Crystal record: La2MnIr3As4 (P-4m2)

This crystal was built from La2MnCo3As4 (P-4m2) by replacing Co by Ir.

Method
VASP relaxed the cell in r2SCAN, with PBE PAW potentials (Mn_pv, As, La, Ir), a 500 eV cutoff, Gaussian smearing of 0.1 eV. That geometry also served for the hybrid HSE06 (VASP). A copy was also relaxed with PBEsol (VASP) and the machine-learned potential SevenNet-0.

Computing times, on virtual CPUs of a shared AMD EPYC server
Method | k-points | One run
r2SCAN (VASP) | 8×8×4 | not given
r2SCAN (GPAW) | 8×8×4 | 28 min on 8 CPUs
PBEsol (VASP) | 8×8×4 | not given
HSE06 (VASP) | 8×8×4 | not given
SevenNet-0 | n/a | under 1 s on 1 CPU
PBEsol+DMFT (w2dynamics) | 8×8×4 | not given
One run is the wall time to compute the 10-atom cell from scratch, at fixed geometry with those k-points, plus any analysis of its bands, orbitals and charges, which differs between methods. HSE06 (VASP) takes its exact exchange from every second k-point along each axis. DMFT's k-points and times are for primitive cells, which can have fewer atoms, and one run covers its bands and all the iterations of its loop.

r2SCAN tends to overstate a metal's moments. The formation energy's elemental references include antiferromagnetic fcc Mn. HSE06 tends to make a metal's bands too wide and its moments too large, so a GGA is often nearer to measurement. The density of states is a broadened average over interpolated bands, and can be 20% or more from the value at the Fermi level itself. The spins were started parallel, and another order may lie lower.

Structure
The crystal is tetragonal, P-4m2 (No. 115), with a = 4.355 Å, c = 10.053 Å. Its sites are Mn 1a (0, 0, 0); Ir 1b (1/2, 1/2, 0), 2g (1/2, 0, 0.3861); As 1c (1/2, 1/2, 1/2), 1d (0, 0, 1/2), 2g (1/2, 0, 0.1370); La 2g (0, 1/2, 0.2579).

Properties
Property | Method and value
Formation energy (eV/atom) | r2SCAN gives −0.937, PBEsol gives −0.789, SevenNet-0 gives −0.765
Spin moment per atom (μB) | r2SCAN gives 0.39, HSE06 gives 0.42, PBEsol gives 0.32
Volume per atom (Å³) | r2SCAN gives 19.07, PBEsol gives 18.43, SevenNet-0 gives 19.20
Bulk modulus (GPa) | SevenNet-0 gives 106
Density of states at E_F (states/eV per atom) | r2SCAN gives 0.43, HSE06 gives 0.31, PBEsol gives 0.51

It has no band gap in r2SCAN. It has none in HSE06 either. Dynamical mean-field theory (PBEsol+DMFT in w2dynamics; U = 6 eV and J = 0.76 eV on Mn d; a static U of 2 eV on As p; no 4f states) describes the paramagnet at 600 K. Such results depend on U and J, and some true Mott insulators stay metals. The paramagnet is a bad metal, in which d electrons of Mn scatter too strongly to form quasiparticles, so it has no mass enhancement. It has unscreened d moments of up to 3.3 μB.

Stability
At 0 K, SevenNet-0 finds no imaginary vibration in a supercell of 40 atoms.